Relaxed structures: Ir4SiGe

In Ir4SiGe, every Ir atom was replaced by Ni, Ru, Pd or Pt. Each began in the structure of Ir4SiGe, and the atoms and the lattice relaxed within its symmetry.

Ni4SiGe (P-6m2), held on the lattice of Ir4SiGe, relaxed in PBEsol (Quantum ESPRESSO):
{"group": "P-6m2", "cell": {"a": 4.19, "c": 5.468}, "sites": [["Ge", "1f", "2/3", "1/3", 0.5], ["Ni", "1b", 0, 0, 0.5], ["Ni", "1e", "2/3", "1/3", 0], ["Ni", "2h", "1/3", "2/3", 0.2401], ["Si", "1a", 0, 0, 0]]}
